Relaxed structures: MgZn3O4

In MgZn3O4, every Mg atom was replaced by Ca, Cu or Cd. Each began in the structure of MgZn3O4, and the atoms and the lattice relaxed within its symmetry.

CaZn3O4 (Cm), relaxed in PBE (VASP):
{"group": "Cm", "cell": {"a": 12.319, "b": 3.422, "c": 5.866, "beta": 117.94}, "sites": [["Ca", "2a", 0.001, 0.5, 0.1762], ["O", "2a", 0.0574, 0.5, 0.8687], ["O", "2a", 0.0742, 0, 0.4285], ["O", "2a", 0.2962, 0, 0.9686], ["O", "2a", 0.3106, 0.5, 0.472], ["Zn", "2a", 0.0023, 0, 0.6652], ["Zn", "2a", 0.242, 0.5, 0.0699], ["Zn", "2a", 0.2557, 0, 0.5903]]}

CuZn3O4 (Cm), spin-polarized, relaxed in PBE (VASP):
{"group": "Cm", "cell": {"a": 12.034, "b": 3.265, "c": 5.68, "beta": 118.11}, "sites": [["Cu", "2a", 0.0007, 0.5, 0.8275], ["O", "2a", 0.0598, 0, 0.7266], ["O", "2a", 0.0603, 0.5, 0.2268], ["O", "2a", 0.3097, 0, 0.6457], ["O", "2a", 0.3105, 0.5, 0.1465], ["Zn", "2a", 0.2491, 0.5, 0.418], ["Zn", "2a", 0.2501, 0, 0.9183], ["Zn", "2a", 0.4992, 0.5, 0.33]]}

CdZn3O4 (Cm), held on the lattice of MgZn3O4, relaxed in PBE (VASP):
{"group": "Cm", "cell": {"a": 11.972, "b": 3.296, "c": 5.685, "beta": 118.35}, "sites": [["Cd", "2a", 0.0033, 0.5, 0.1744], ["O", "2a", 0.188, 0, 0.8495], ["O", "2a", 0.2071, 0.5, 0.3799], ["O", "2a", 0.4232, 0.5, 0.2775], ["O", "2a", 0.4426, 0, 0.7538], ["Zn", "2a", 0.24, 0.5, 0.0708], ["Zn", "2a", 0.257, 0, 0.593], ["Zn", "2a", 0.4994, 0.5, 0.6617]]}
